Tetragonal Ba4HfZrTi2O12 from first principles

Ba4HfZrTi2O12 was derived from Pb2ZrTiO6 (P4/mmm; itself made from PbTiO3 by substitution) by replacing Pb by Ba, then replacing 50% of the Zr by Hf in an ordered pattern.

Method
Quantum ESPRESSO relaxed the cell in PBEsol, with GBRV 1.5 ultrasoft PBEsol pseudopotentials, cutoffs of 45 Ry for the orbitals and 360 Ry for the density, and Gaussian smearing of 0.02 eV. That geometry also served for the hybrid HSE06 (VASP). A copy was also relaxed with the machine-learned potential SevenNet-0.

Computing times, on virtual CPUs of a shared server
Method | k-points | One run
PBEsol (Quantum ESPRESSO) | 4×4×4 | 3.2 min on 8 CPUs
r2SCAN (VASP) | 4×4×4 | not given
HSE06 (VASP) | 2×2×2 | not given
SevenNet-0 | n/a | under 1 s on 1 CPU
One run is the wall time to compute the 20-atom cell from scratch, at fixed geometry with those k-points, plus any analysis of its bands, orbitals and charges, which differs between methods.

A machine-learned potential finds that this structure, once disturbed, distorts and gains at least 13 meV per atom.

Structure
The crystal is tetragonal, I4/mmm (No. 139), with a = 8.130 Å, c = 8.199 Å. Its sites are O 4e (0, 0, 0.251), 8j (0.243, 1/2, 0), 8i (0, 0.258, 0), 4d (0, 1/2, 1/4); Ti 4c (0, 1/2, 0); Hf 2b (0, 0, 1/2); Zr 2a (0, 0, 0); Ba 8f (1/4, 1/4, 1/4). Hf has 6 O at 2.04 to 2.09 Å; Zr has 6 O at 2.06 to 2.10 Å; Ti has 6 O at 1.97 to 2.05 Å.

Stability
At 0 K, SevenNet-0 finds it unstable, with imaginary vibration at the zone centre (down to 320i cm⁻¹).

Properties
Property | Method and value
Band gap (eV) | PBEsol gives 2.32, HSE06 gives 3.78
Formation energy (eV/atom) | PBEsol gives −3.321, SevenNet-0 gives −3.228
Volume per atom (Å³) | PBEsol gives 13.55, SevenNet-0 gives 14.11
Bulk modulus (GPa) | SevenNet-0 gives 159
Harmonic-mean electron mass (m_e) | PBEsol gives 0.613

In PBEsol the gap is indirect; the valence edge is mainly O p; the conduction edge is mainly Ti d.